Relaxed structures: CrSb

In CrSb at 7.5 GPa, every Cr atom was replaced by Mn or Pt. Each began in the structure of CrSb, and the atoms and the lattice relaxed at 7.5 GPa within its symmetry.

MnSb (P63/mmc), at 7.5 GPa, spin-polarized, relaxed in LDA (Quantum ESPRESSO):
{"group": "P6_3/mmc", "cell": {"a": 3.831, "c": 5.195}, "sites": [["Mn", "2a", 0, 0, 0], ["Sb", "2d", "1/3", "2/3", 0.75]]}

PtSb (P63/mmc), at 7.5 GPa, relaxed in LDA (Quantum ESPRESSO) (doubtful):
{"group": "P6_3/mmc", "cell": {"a": 4.071, "c": 5.374}, "sites": [["Pt", "2a", 0, 0, 0], ["Sb", "2d", "1/3", "2/3", 0.75]]}
